Relaxed structures: Nb3VN4

Films of Nb3VN4 with (11-20) faces were cut to different thicknesses. Each has the bulk's composition, and bare surfaces. The in-plane lattice was held at the bulk's, and all atoms relaxed.

Nb3VN4 (P-6m2), relaxed in PBEsol (Quantum ESPRESSO):
{"group": "P-6m2", "cell": {"a": 2.917, "c": 10.79}, "sites": [["N", "2g", 0, 0, 0.1157], ["N", "2g", 0, 0, 0.3719], ["Nb", "1f", "2/3", "1/3", 0.5], ["Nb", "2h", "1/3", "2/3", 0.2431], ["V", "1e", "2/3", "1/3", 0]]}

The (11-20) surface of Nb3VN4 (P-6m2), 4.4 Å film, relaxed in PBEsol (Quantum ESPRESSO):
24
Lattice="10.7903 0 0 0 5.0519 0 0 0 15.9172" pbc="T T F"
N 1.28 2.524 6.53
N 4.024 2.528 6.528
N 6.766 2.528 6.528
N 9.51 2.524 6.53
Nb 2.629 1.111 6.599
Nb 8.161 1.111 6.599
Nb 5.395 3.975 6.581
V 0 3.875 6.849
N 1.327 0.064 7.959
N 9.463 0.064 7.959
V 0 1.525 7.959
Nb 5.395 1.564 7.959
Nb 2.639 3.506 7.959
Nb 8.151 3.506 7.959
N 4.06 5.021 7.959
N 6.73 5.021 7.959
V 0 3.875 9.068
Nb 2.629 1.111 9.319
Nb 8.161 1.111 9.319
Nb 5.395 3.975 9.336
N 1.28 2.524 9.387
N 4.024 2.528 9.389
N 6.766 2.528 9.389
N 9.51 2.524 9.387

The (11-20) surface of Nb3VN4 (P-6m2), 5.8 Å film, relaxed in PBEsol (Quantum ESPRESSO):
32
Lattice="10.7903 0 0 0 5.0519 0 0 0 17.3758" pbc="T T F"
N 4.011 2.528 6.508
N 6.779 2.528 6.508
Nb 2.61 1.081 6.581
Nb 8.181 1.081 6.581
N 1.266 2.533 6.579
N 9.524 2.533 6.579
Nb 5.395 3.981 6.57
V 0 3.894 6.828
N 1.3 0.035 7.932
N 9.49 0.035 7.932
Nb 5.395 1.609 7.909
Nb 2.649 3.452 7.931
Nb 8.142 3.452 7.931
N 4.032 5.047 7.902
N 6.758 5.047 7.902
V 0 1.577 7.968
Nb 2.649 0.927 9.445
Nb 8.142 0.927 9.445
N 1.3 2.561 9.444
N 9.49 2.561 9.444
V 0 4.103 9.408
N 4.032 2.521 9.474
N 6.758 2.521 9.474
Nb 5.395 4.135 9.467
V 0 1.368 10.548
N 1.266 0.007 10.796
N 9.524 0.007 10.796
Nb 5.395 1.455 10.806
Nb 2.61 3.607 10.794
Nb 8.181 3.607 10.794
N 4.011 0.002 10.868
N 6.779 0.002 10.868

The (11-20) surface of Nb3VN4 (P-6m2), 7.3 Å film, relaxed in PBEsol (Quantum ESPRESSO):
40
Lattice="10.7903 0 0 0 5.0519 0 0 0 18.8343" pbc="T T F"
N 4.002 2.519 6.471
N 6.789 2.519 6.471
Nb 5.395 3.964 6.543
Nb 2.582 1.07 6.573
Nb 8.208 1.07 6.573
N 1.252 2.535 6.584
N 9.538 2.535 6.584
V 0 3.936 6.8
Nb 5.395 1.615 7.896
Nb 2.638 3.433 7.931
Nb 8.152 3.433 7.931
N 4.024 5.047 7.905
N 6.766 5.047 7.905
N 1.273 0.025 7.979
N 9.517 0.025 7.979
V 0 1.614 7.995
Nb 2.655 0.872 9.417
Nb 8.135 0.872 9.417
N 1.289 2.541 9.417
N 4.034 2.52 9.417
N 6.757 2.52 9.417
N 9.501 2.541 9.417
V 0 4.215 9.417
Nb 5.395 4.185 9.417
V 0 1.614 10.84
N 1.273 0.025 10.856
N 9.517 0.025 10.856
Nb 5.395 1.615 10.938
Nb 2.638 3.433 10.903
Nb 8.152 3.433 10.903
N 4.024 5.047 10.929
N 6.766 5.047 10.929
V 0 3.936 12.035
Nb 2.582 1.07 12.261
Nb 8.208 1.07 12.261
N 1.252 2.535 12.251
N 9.538 2.535 12.251
Nb 5.395 3.964 12.291
N 4.002 2.519 12.363
N 6.789 2.519 12.363
